Relaxed structures: HfZrO3S

One point defect at a time was put into HfZrO3S: S vacancy; Hf-on-Zr antisite; Zr interstitial. The perfect cell has 24 atoms. Its lattice was held, and the atoms relaxed.

HfZrO3S (Pmm2), relaxed in PBEsol:
{"group": "Pmm2", "cell": {"a": 3.507, "b": 3.89, "c": 6.334}, "sites": [["Hf", "1d", 0.5, 0.5, 0.4022], ["O", "1b", 0, 0.5, 0.1851], ["O", "1c", 0.5, 0, 0.3072], ["O", "1c", 0.5, 0, 0.8987], ["S", "1b", 0, 0.5, 0.6762], ["Zr", "1a", 0, 0, 0.0306]]}

A neutral S vacancy in HfZrO3S (Pmm2), 24-atom cell, relaxed in PBEsol:
{"group": "Fmm2", "cell": {"a": 7.779, "b": 14.028, "c": 12.667}, "sites": [["Hf", "8c", 0, 0.1135, 0.5316], ["Hf", "8c", 0, 0.1257, 0.0562], ["O", "4a", 0, 0, 0.1587], ["O", "4a", 0, 0, 0.6583], ["O", "8c", 0, 0.2439, 0.1651], ["O", "16e", 0.2234, 0.1207, 0.3029], ["O", "16e", 0.2406, 0.1234, 0.5936], ["S", "4a", 0, 0, 0.9137], ["S", "8c", 0, 0.2439, 0.9114], ["Zr", "8b", 0.25, 0.25, 0.2404], ["Zr", "8d", 0.2421, 0, 0.7311]]}

A neutral Hf-on-Zr antisite in HfZrO3S (Pmm2), 24-atom cell, relaxed in PBEsol:
{"group": "Fmm2", "cell": {"a": 7.779, "b": 14.028, "c": 12.667}, "sites": [["Hf", "4a", 0, 0, 0.982], ["Hf", "16e", 0.2497, 0.1249, 0.2988], ["O", "8b", 0.25, 0.25, 0.4074], ["O", "8c", 0, 0.1238, 0.8461], ["O", "8c", 0, 0.1239, 0.3467], ["O", "8c", 0, 0.1243, 0.0498], ["O", "8c", 0, 0.1253, 0.551], ["O", "8d", 0.2485, 0, 0.9085], ["S", "8b", 0.25, 0.25, 0.162], ["S", "8d", 0.2497, 0, 0.1621], ["Zr", "4a", 0, 0, 0.4855], ["Zr", "8c", 0, 0.2495, 0.9851]]}

A neutral Zr interstitial in HfZrO3S (Pmm2), 24-atom cell, spin-polarized, relaxed in PBEsol:
{"group": "Fmm2", "cell": {"a": 7.779, "b": 14.028, "c": 12.667}, "sites": [["Hf", "16e", 0.2447, 0.1275, 0.3019], ["O", "8b", 0.25, 0.25, 0.4158], ["O", "8c", 0, 0.1014, 0.569], ["O", "8c", 0, 0.1115, 0.8189], ["O", "8c", 0, 0.1328, 0.0313], ["O", "8c", 0, 0.1347, 0.368], ["O", "8d", 0.2464, 0, 0.9113], ["S", "8b", 0.25, 0.25, 0.1603], ["S", "8d", 0.1806, 0, 0.1726], ["Zr", "4a", 0, 0, 0.4577], ["Zr", "4a", 0, 0, 0.6949], ["Zr", "4a", 0, 0, 0.9858], ["Zr", "8c", 0, 0.2341, 0.5009]]}
